Relaxed structures: AgBiAsI

Films of AgBiAsI with (11-20) faces were cut to different thicknesses. Each has the bulk's composition, and bare surfaces. Indices refer to the conventional cell of the ordered crystal (R3m). The in-plane lattice was held at the bulk's, and all atoms relaxed.

AgBiAsI (R3m), relaxed in PBE:
{"group": "R3m", "cell": {"a": 4.213, "c": 22.887}, "sites": [["Ag", "3a", 0, 0, 0.4934], ["As", "3a", 0, 0, 0.7528], ["Bi", "3a", 0, 0, 0.0195], ["I", "3a", 0, 0, 0.2343]]}

The (11-20) surface of AgBiAsI (R3m), 6.2 Å film, relaxed in PBE:
12
Lattice="8.0077 0.051 0 -2.2611 6.9386 0 0 0 17.155" pbc="T T F"
I 2.147 1.735 6.125
Bi 6.015 3.553 6.441
Ag 4.197 0.076 7.081
As 4.077 5.339 7.278
Bi 0.032 0.178 8.577
As 5.752 1.871 8.577
Ag 2.79 3.138 8.577
I 0.43 4.962 8.577
As 4.077 5.339 9.877
Ag 4.197 0.076 10.074
Bi 6.015 3.553 10.714
I 2.147 1.735 11.03

The (11-20) surface of AgBiAsI (R3m), 8.3 Å film, relaxed in PBE (doubtful: the cells may differ in a second way, such as a distortion that only some of them made, so their differences needn't come from the stated change):
16
Lattice="8.0077 0.051 0 -2.2611 6.9386 0 0 0 19.2325" pbc="T T F"
I 1.662 1.367 5.657
As 4.686 5.5 6.212
Bi 6.336 3.402 6.376
Ag 3.108 3.557 6.56
Ag 3.45 0.75 7.691
I 0.751 4.79 8.006
Bi 5.402 6.826 8.51
As 5.599 1.817 8.572
Bi 6.533 3.356 10.723
As 4.468 5.287 10.661
I 1.882 1.321 11.227
Ag 2.319 4.219 11.541
Ag 4.238 0.087 12.672
Bi 5.206 6.872 12.857
As 5.817 2.03 13.02
I 0.531 4.837 13.575

The (11-20) surface of AgBiAsI (R3m), 10.4 Å film, relaxed in PBE (doubtful: the cells may differ in a second way, such as a distortion that only some of them made, so their differences needn't come from the stated change):
20
Lattice="8.0077 0.051 0 -2.2611 6.9386 0 0 0 21.31" pbc="T T F"
I 3.209 1.78 4.869
Ag 2.22 6.573 5.84
Bi 5.568 3.262 6.362
As 3.807 5.216 7.203
I 0.068 4.741 7.478
Bi 7.71 0.19 8.299
As 5.39 1.747 8.735
Ag 2.61 4.2 9.218
I 1.872 1.877 10.655
Bi 6.495 3.498 10.655
As 4.667 5.788 10.655
Ag 2.157 6.913 10.655
Ag 2.61 4.2 12.092
As 5.39 1.747 12.575
Bi 7.71 0.19 13.011
I 0.068 4.741 13.832
As 3.807 5.216 14.107
Bi 5.568 3.262 14.948
Ag 2.22 6.573 15.47
I 3.209 1.78 16.441

The (11-20) surface of AgBiAsI (R3m), 12.5 Å film, relaxed in PBE (doubtful: the cells may differ in a second way, such as a distortion that only some of them made, so their differences needn't come from the stated change):
24
Lattice="8.0077 0.051 0 -2.2611 6.9386 0 0 0 23.3875" pbc="T T F"
I 3.015 1.707 4.947
Ag 2.143 6.532 5.854
Bi 5.457 3.167 6.315
I 0.085 4.561 7.198
As 3.845 5.248 7.169
Bi 7.767 0.13 8.405
As 5.451 1.687 8.751
Ag 2.604 4.174 9.124
Ag 1.975 6.918 10.384
Bi 6.565 3.624 10.478
As 4.53 5.683 10.621
I 1.924 2.052 10.773
I 0.794 5.521 12.615
As 5.66 2.214 12.767
Bi 7.696 0.155 12.91
Ag 3.105 3.449 13.003
Ag 3.735 0.704 14.264
As 4.321 5.156 14.636
Bi 6.636 3.599 14.982
I 1.216 1.091 16.189
As 4.975 1.779 16.219
Bi 4.326 6.636 17.073
Ag 3.273 3.063 17.533
I 1.885 5.176 18.441
